Computed properties of YSc5N6 (P2/m)

The starting structure is that of ScN (Fm-3m), with 1/6 of the Sc replaced by Y in one ordered arrangement.

How was it computed?
VASP relaxed the cell in PBEsol, with PBE PAW potentials (N, Sc_sv, Y_sv), a 520 eV cutoff, Gaussian smearing of 0.02 eV. That geometry also served for the hybrid HSE06 (VASP) and MS2 (VASP). A copy was also relaxed with the machine-learned potential PET-OMAD-S.

Computing times, on virtual CPUs of a shared server
Method | k-points | One run
PBEsol (VASP) | 5×8×3 | 4.5 min on 1 CPU
MS2 (VASP) | 5×8×3 | 6.5 min on 2 CPUs
HSE06 (VASP) | 3×5×2 | 18 min on 8 CPUs
PET-OMAD-S | n/a | under 1 s on 1 CPU
One run is the wall time to compute the 12-atom cell from scratch, at fixed geometry with those k-points, plus any analysis of its bands, orbitals and charges, which differs between methods.

Where are the atoms?
The crystal is monoclinic (P2/m). Its primitive cell in extended XYZ format, in Å:
12
Lattice="-5.5648 0 -0.0012 0 -3.2118 0 0.0016 0 7.8642" pbc="T T T"
N -1.897 0 1.348
N 0.001 0 3.932
N -3.666 0 6.515
N -4.589 -1.606 1.38
N -2.782 -1.606 3.932
N -0.974 -1.606 6.483
Sc -3.697 0 2.639
Sc -1.866 0 5.224
Sc -2.782 -1.606 -0.001
Sc -0.94 -1.606 2.662
Sc -4.624 -1.606 5.202
Y 0 0 0

Y has 6 N at 2.33 Å; Sc has 6 N at 2.22 to 2.30 Å.

What does the calculation predict?
Property | Method and value
Band gap (eV) | PBEsol gives 0.00, HSE06 gives 0.86, MS2 gives 0.21
Formation energy (eV/atom) | PBEsol gives −2.024, PET-OMAD-S gives −2.033
Volume per atom (Å³) | PBEsol gives 11.71, PET-OMAD-S gives 11.67
Bulk modulus (GPa) | PET-OMAD-S gives 193

It has no band gap in PBEsol.

What is known of its stability?
At 0 K, PET-OMAD-S finds no imaginary vibration in a supercell of 24 atoms.